Hf2Zr2NbS10 (P3m1)

The starting structure is that of HfS2 (P-3m1), with 2/5 of the Hf replaced by Zr and 1/5 of the Hf replaced by Nb in one ordered arrangement.

We optimised the atoms and lattice with plane-wave r2SCAN+D3(BJ) in VASP, keeping the symmetry. We then ran the hybrid HSE06+D3(BJ) (VASP) on the result.

Computing times, on virtual CPUs of a shared Intel Xeon server
Method | k-points | One run
r2SCAN+D3(BJ) (VASP) | 10×10×1 | not given
r2SCAN+D3(BJ) (GPAW) | 10×10×1 | 3.1 min on 8 CPUs
r2SCAN+rVV10 (VASP) | 10×10×1 | not given
OFR2 (VASP) | 10×10×1 | not given
HSE06+D3(BJ) (VASP) | 10×10×1 | not given
PBEsol+DMFT (w2dynamics) | 10×10×1 | not given
One run is the wall time to compute the 15-atom cell from scratch, at fixed geometry with those k-points, plus any analysis of its bands, orbitals and charges, which differs between methods. HSE06+D3(BJ) (VASP) takes its exact exchange from every second k-point along each axis. DMFT's k-points and times are for primitive cells, which can have fewer atoms, and one run covers its bands and all the iterations of its loop.

The formation energy's elemental references include the S8 molecule. HSE06+D3(BJ) tends to make a metal's bands too wide and its moments too large, so a GGA is often nearer to measurement. The density of states is a broadened average over interpolated bands, and can be 20% or more from the value at the Fermi level itself.

The crystal is trigonal (P3m1). Its primitive cell in POSCAR format:
Hf2Zr2NbS10
1.0
3.5927 0 0
-1.7963 3.1114 0
0 0 29.241
S Zr Nb Hf
10 2 1 2
Direct
0.6667 0.3333 0.1476
0.3333 0.6667 0.0489
0.6667 0.3333 0.3499
0.3333 0.6667 0.2486
0.6667 0.3333 0.5501
0.3333 0.6667 0.4488
0.6667 0.3333 0.7525
0.3333 0.6667 0.6511
0.6667 0.3333 0.9512
0.3333 0.6667 0.8513
0 0 0.1982
0 0 0.6006
0 0 0
0 0 0.3993
0 0 0.8019

Method | Formation energy (eV/atom) | Volume per atom (Å³) | Density of states within 0.4 eV of E_F (states/eV per atom)
r2SCAN+D3(BJ) | −1.730 | 21.79 | 0.19
HSE06+D3(BJ) | n/a | n/a | 0.13

It has no band gap in r2SCAN+D3(BJ), and the states at the Fermi level are mainly Nb d. It has none in HSE06+D3(BJ) either. Dynamical mean-field theory (PBEsol+DMFT in w2dynamics; U = 3 eV and J = 0.48 eV on Nb d; a static U of 3 eV on S p) describes the paramagnet at 600 K. Such results depend on U and J, and some true Mott insulators stay metals. The paramagnet is a Fermi liquid. It has a mass enhancement of 1.2 and no large unscreened d moment.